LiBi2NbO6 (Pm)

The starting structure is that of PbTiO3 (P4mm), with Ti replaced by equal parts of Bi and Nb and Pb replaced by equal parts of Li and Bi in one ordered arrangement.

VASP relaxed the cell in PBEsol, with PBE PAW potentials (Li_sv, O, Nb_sv, Bi_d), a 520 eV cutoff, Gaussian smearing of 0.02 eV. That geometry also served for the hybrid HSE06@PBE (GPAW) and r2SCAN+rVV10 (VASP).

Computing times, on virtual CPUs of a shared server
Method | k-points | One run
PBEsol (VASP) | 5×6×3 | not given
r2SCAN+rVV10 (VASP) | 5×6×3 | not given
HSE06@PBE (GPAW) | 3×4×2 | 2.9 min on 4 CPUs
One run is the wall time to compute the 10-atom cell from scratch, at fixed geometry with those k-points, plus any analysis of its bands, orbitals and charges, which differs between methods.

A machine-learned potential finds that this structure, once disturbed, distorts and gains at least 15 meV per atom. The HSE06@PBE k-mesh misses a band edge, which was reached by a step of 0.17 eV along the PBEsol bands. Spin-orbit coupling is left out of the properties listed below, though the crystal holds Bi.

The crystal is monoclinic, Pm (No. 6), with a = 5.387 Å, b = 3.739 Å, c = 8.043 Å, β = 97.6°. Its sites are Li 1a (0.351, 0, 0.494); O 1b (0.453, 1/2, 0.997), 1a (0.420, 0, 0.250), 1b (0.001, 1/2, 0.145), 1b (0.457, 1/2, 0.528), 1a (0.443, 0, 0.762), 1b (0.896, 1/2, 0.789); Nb 1b (0.562, 1/2, 0.762); Bi 1b (0.646, 1/2, 0.259), 1a (0.150, 0, 0.015).

Property | Method and value
Band gap (eV) | PBEsol gives 2.47, HSE06@PBE gives 3.65, r2SCAN+rVV10 gives 2.77
Formation energy (eV/atom) | PBEsol gives −1.881
Volume per atom (Å³) | PBEsol gives 16.06
Harmonic-mean hole mass (m_e) | PBEsol gives 2.44

In PBEsol the gap is indirect; the valence edge is mainly O p. The machine-learned potential MACE-MPA-0+D3(BJ) has no result, as it relaxes the parent to another structure.